Relaxed structures: Na3Ba3AsSb2

One point defect at a time was put into Na3Ba3AsSb2: Ba-on-Na antisite; Sb vacancy. The perfect cell has 27 atoms. Its lattice was held, and the atoms relaxed.

Na3Ba3AsSb2 (P-62m), relaxed in r2SCAN (VASP):
{"group": "P-62m", "cell": {"a": 8.419, "c": 4.981}, "sites": [["As", "1a", 0, 0, 0], ["Ba", "3f", 0, 0.4006, 0], ["Na", "3g", 0, 0.7638, 0.5], ["Sb", "2d", "1/3", "2/3", 0.5]]}

A neutral Ba-on-Na antisite in Na3Ba3AsSb2 (P-62m), 27-atom cell, relaxed in r2SCAN (VASP):
27
Lattice="8.4191 0 4.9806 -4.2096 7.2912 4.9806 -4.2096 -7.2912 4.9806" pbc="T T T"
As -0.073 0 2.533
Na 1.999 0 4.95
Sb 0.059 -4.822 4.989
Sb -4.193 -2.449 4.989
Sb 4.196 -2.428 4.972
Na -0.978 -1.7 4.979
Na -0.978 1.7 4.979
Sb -4.193 2.449 4.989
Sb 4.196 2.428 4.972
Sb 0.059 4.822 4.989
Ba -3.306 0 7.427
Ba -2.505 -4.295 7.513
Ba 1.705 -2.907 7.472
As 0.022 0 7.464
Ba 4.988 0 7.485
Ba 1.705 2.907 7.472
Ba -2.505 4.295 7.513
Na 3.092 -5.505 9.974
Na -0.975 -1.698 9.952
Ba -6.468 0 9.969
Na 2.002 0 9.983
Na -0.975 1.698 9.952
Na 3.092 5.505 9.974
Ba 1.685 -3.002 12.406
As -0.024 0 12.401
Ba 1.685 3.002 12.406
Ba -3.313 0 12.484

A neutral Ba-on-Na antisite in Na3Ba3AsSb2 (P-62m), 27-atom cell, relaxed in PBEsol (VASP):
27
Lattice="8.3149 0 4.9313 -4.1575 7.2009 4.9313 -4.1575 -7.2009 4.9313" pbc="T T T"
As -0.069 0 2.494
Sb 0.06 -4.76 4.939
Sb -4.141 -2.416 4.94
Sb 4.139 -2.399 4.923
Na -0.974 -1.69 4.93
Na 1.968 0 4.902
Na -0.974 1.69 4.93
Sb -4.141 2.416 4.94
Sb 4.139 2.399 4.923
Sb 0.06 4.76 4.939
Ba -2.477 -4.245 7.433
Ba 1.684 -2.873 7.4
Ba -3.27 0 7.361
As 0.022 0 7.392
Ba 4.925 0 7.405
Ba 1.684 2.873 7.4
Ba -2.477 4.245 7.433
Na 3.062 -5.437 9.869
Na -0.96 -1.69 9.855
Ba -6.374 0 9.869
Na 1.989 0 9.891
Na -0.96 1.69 9.855
Na 3.062 5.437 9.869
Ba 1.663 -2.965 12.286
As -0.023 0 12.29
Ba 1.663 2.965 12.286
Ba -3.281 0 12.359

A neutral Sb vacancy in Na3Ba3AsSb2 (P-62m), 27-atom cell, relaxed in r2SCAN (VASP):
{"group": "R3", "cell": {"a": 14.582, "c": 14.942}, "sites": [["As", "9b", 0.0003, 0.6674, 0.4999], ["Ba", "9b", 0.065, 0.1988, 0.8333], ["Ba", "9b", 0.066, 0.2025, 0.5035], ["Ba", "9b", 0.0669, 0.2034, 0.1634], ["Na", "9b", 0.1542, 0.7439, 0.9986], ["Na", "9b", 0.1551, 0.7441, 0.3337], ["Na", "9b", 0.1581, 0.7456, 0.6675], ["Sb", "3a", 0, 0, 0.0024], ["Sb", "3a", 0, 0, 0.6647], ["Sb", "9b", 0.0035, 0.3365, 0.9999]]}

A neutral Sb vacancy in Na3Ba3AsSb2 (P-62m), 27-atom cell, relaxed in PBEsol (VASP):
{"group": "R3", "cell": {"a": 14.402, "c": 14.794}, "sites": [["As", "9b", 0.0001, 0.6677, 0.4999], ["Ba", "9b", 0.0649, 0.1987, 0.8335], ["Ba", "9b", 0.0659, 0.2029, 0.5043], ["Ba", "9b", 0.0667, 0.2042, 0.1622], ["Na", "9b", 0.1565, 0.7448, 0.3339], ["Na", "9b", 0.1567, 0.7428, 0.9984], ["Na", "9b", 0.1572, 0.7448, 0.6677], ["Sb", "3a", 0, 0, 0.0022], ["Sb", "3a", 0, 0, 0.6651], ["Sb", "9b", 0.0035, 0.3366, 0.9999]]}
